Crystal record: TiMoRu2N2 (P4mm)

This crystal was built from ZrMoRu2N2 (P4mm; itself made from TaMoN by substitution) by replacing Zr by Ti.

How was it computed?
Structure relaxed by LDA in the program Quantum ESPRESSO.

Computing times, on virtual CPUs of a shared server
Method | k-points | One run
LDA (Quantum ESPRESSO) | 12×12×4 | 93 s on 8 CPUs
r2SCAN (VASP) | 12×12×4 | not given
One run is the wall time to compute the 6-atom cell from scratch, at fixed geometry with those k-points, plus any analysis of its bands, orbitals and charges, which differs between methods.

A machine-learned potential finds that this structure, once disturbed, distorts and gains at least 36 meV per atom. The density of states is a broadened average over interpolated bands, and can be 20% or more from the value at the Fermi level itself. The k-mesh alone can make changes of about 3% in the density of states, so its trend here is hardly resolved.

What does the calculation predict?
Formation energy (eV/atom): LDA gives −0.079
Volume per atom (Å³): LDA gives 11.43
Density of states at E_F (states/eV per atom): LDA gives 0.77

It has no band gap in LDA, and the states at the Fermi level are mainly Ru d. The machine-learned potential MACE-MPA-0 has no result, as it relaxes the crystal to another structure.

Where are the atoms?
The crystal is tetragonal (P4mm). Its primitive cell in extended XYZ format, in Å:
6
Lattice="2.9471 0 0 0 2.9471 0 0 0 7.8991" pbc="T T T"
N 0 0 2.904
N 1.474 1.474 4.982
Ti 1.474 1.474 6.912
Mo 0 0 0.963
Ru 0 0 5.141
Ru 1.474 1.474 2.795